Relaxed structures: La4Sb3

The amount of Pb in La4Sb3 was varied, by putting it in place of one Sb atom in cells of 28 and 14 atoms. In each cell the atoms and the lattice relaxed.

La4Sb3 (I-43d), relaxed in PBEsol (VASP):
{"group": "I-43d", "cell": {"a": 9.568}, "sites": [["La", "16c", 0.0714, 0.0714, 0.0714], ["Sb", "12a", 0, 0.25, 0.375]]}

Pb substituting for Sb in La4Sb3 (I-43d), 8.33% Pb, relaxed in PBEsol (VASP):
{"group": "P-4", "cell": {"a": 9.583, "c": 9.591}, "sites": [["La", "4h", 0.0696, 0.3255, 0.0538], ["La", "4h", 0.072, 0.1794, 0.6942], ["La", "4h", 0.1791, 0.5711, 0.4454], ["La", "4h", 0.3211, 0.5719, 0.8029], ["Pb", "1a", 0, 0, 0], ["Sb", "1d", 0.5, 0.5, 0.5], ["Sb", "2g", 0, 0.5, 0.7486], ["Sb", "4h", 0.1247, 0.25, 0.374], ["Sb", "4h", 0.252, 0.626, 0.1249]]}

Pb substituting for Sb in La4Sb3 (I-43d), 16.7% Pb, relaxed in PBEsol (VASP):
{"group": "I-4", "cell": {"a": 9.593, "c": 9.609}, "sites": [["La", "8g", 0.0693, 0.3256, 0.9454], ["La", "8g", 0.0729, 0.1797, 0.3051], ["Pb", "2a", 0, 0, 0], ["Sb", "2c", 0, 0.5, 0.25], ["Sb", "8g", 0.1259, 0.248, 0.626]]}
